Relaxed structures: Ga3PAs2

The amount of Cd in Ga3PAs2 was varied, by putting it in place of one Ga atom (site 3 of 4) in cells of 36 and 12 atoms. In each cell the atoms and the lattice relaxed.

Ga3PAs2 (Cm), relaxed in r2SCAN (VASP):
{"group": "Cm", "cell": {"a": 6.849, "b": 11.862, "c": 6.85, "beta": 109.45}, "sites": [["As", "2a", 0.3752, 0.5, 0.6244], ["As", "2a", 0.3754, 0, 0.1253], ["As", "4b", 0.3748, 0.3321, 0.1253], ["Ga", "2a", 0.4944, 0, 0.5045], ["Ga", "2a", 0.5, 0.5, 0.0011], ["Ga", "4b", 0.0055, 0.1714, 0.5051], ["Ga", "4b", 0.4973, 0.1665, 0.992], ["P", "4b", 0.375, 0.1662, 0.625]]}

Cd substituting for Ga (site 3 of 4) in Ga3PAs2 (Cm), 5.56% Cd, relaxed in r2SCAN (VASP):
36
Lattice="1.1271 -5.9251 6.4961 1.1303 5.9241 6.4946 -9.2089 -0.0033 6.527" pbc="T T T"
Ga -0.01 -0.007 0.04
Ga -1.132 -2.03 3.301
As -2.315 0.005 4.061
Ga -2.299 0.025 6.507
As -0.028 -3.935 7.334
As -3.461 -1.963 7.289
As -0.017 0.003 7.323
As -0.025 3.93 7.325
As -6.97 -0.084 7.406
As -3.379 1.992 7.377
Ga -3.451 -2.028 9.744
Ga -6.902 -3.898 9.768
Ga -0.008 -3.897 9.785
Ga -6.988 -0.031 9.834
Ga -0.074 -0.003 9.792
Ga -3.428 2.029 9.809
Ga -6.907 3.913 9.832
P -4.629 -3.956 10.403
P -8.079 -1.995 10.622
P -1.187 -1.977 10.557
As -4.625 -0.008 10.569
P -8.079 1.966 10.585
P -1.167 1.967 10.589
P -4.626 3.959 10.572
Cd -4.629 -3.962 12.898
Ga -1.167 -1.997 12.937
Ga -8.083 -1.973 12.997
Ga -4.634 -0.011 13.015
Ga -8.086 1.97 12.957
Ga -1.182 1.973 12.958
Ga -4.632 3.958 12.951
As -2.324 -0.025 13.783
As -5.801 1.986 13.802
As -5.844 -1.912 13.899
Ga -2.401 -0.005 16.236
As -6.943 0.014 17.116

Cd substituting for Ga (site 3 of 4) in Ga3PAs2 (Cm), 5.56% Cd, relaxed in PBEsol (VASP):
36
Lattice="1.1226 -5.9129 6.4832 1.1277 5.9138 6.483 -9.1909 -0.004 6.5166" pbc="T T T"
Ga -0.007 -0.008 0.039
Ga -1.128 -2.028 3.296
As -2.312 0.006 4.052
Ga -2.297 0.027 6.495
As -0.03 -3.928 7.321
As -3.456 -1.959 7.276
As -0.018 0.004 7.311
As -0.026 3.922 7.313
As -6.948 -0.072 7.39
As -3.385 1.99 7.366
Ga -3.443 -2.026 9.726
Ga -6.887 -3.887 9.753
Ga -0.008 -3.886 9.769
Ga -6.977 -0.03 9.817
Ga -0.079 -0.002 9.775
Ga -3.421 2.028 9.799
Ga -6.893 3.904 9.817
P -4.62 -3.948 10.392
P -1.187 -1.972 10.538
As -4.617 -0.008 10.548
P -8.063 -1.99 10.602
P -8.062 1.962 10.566
P -1.165 1.964 10.57
P -4.618 3.953 10.555
Cd -4.623 -3.952 12.869
Ga -1.168 -1.993 12.911
Ga -8.07 1.965 12.932
Ga -1.182 1.97 12.933
Ga -4.627 3.952 12.927
Ga -8.07 -1.97 12.97
Ga -4.63 -0.013 12.991
As -2.323 -0.025 13.758
As -5.789 1.984 13.779
As -5.831 -1.919 13.872
Ga -2.402 -0.005 16.206
As -6.931 0.017 17.083

Cd substituting for Ga (site 3 of 4) in Ga3PAs2 (Cm), 16.7% Cd, relaxed in r2SCAN (VASP):
12
Lattice="-6.8811 -0.008 0.0292 -3.4336 5.9722 0.0148 2.3217 0.0024 -6.6091" pbc="T T T"
Ga -4.57 0.01 -6.574
As -5.624 2.008 -5.69
As -2.308 4.075 -5.71
As -5.742 5.866 -5.696
Ga -2.254 3.952 -3.264
Ga -5.772 5.937 -3.252
Ga -5.676 2.04 -3.238
P -3.394 1.981 -2.6
As 0.013 0.014 -2.45
P -6.866 3.965 -2.419
Cd -3.468 1.981 -0.097
Ga -6.878 3.966 -0.03

Cd substituting for Ga (site 3 of 4) in Ga3PAs2 (Cm), 16.7% Cd, relaxed in PBEsol (VASP):
12
Lattice="-6.8581 -0.0078 0.0262 -3.4223 5.9525 0.0129 2.3112 0.0029 -6.5988" pbc="T T T"
Ga -4.555 0.011 -6.566
As -5.62 2.003 -5.685
As -2.298 4.051 -5.703
As -5.718 5.855 -5.69
Ga -2.248 3.937 -3.259
Ga -5.659 2.037 -3.237
Ga -5.756 5.918 -3.248
P -3.386 1.974 -2.59
As 0.012 0.015 -2.446
P -6.845 3.953 -2.419
Cd -3.455 1.973 -0.106
Ga -6.853 3.952 -0.039
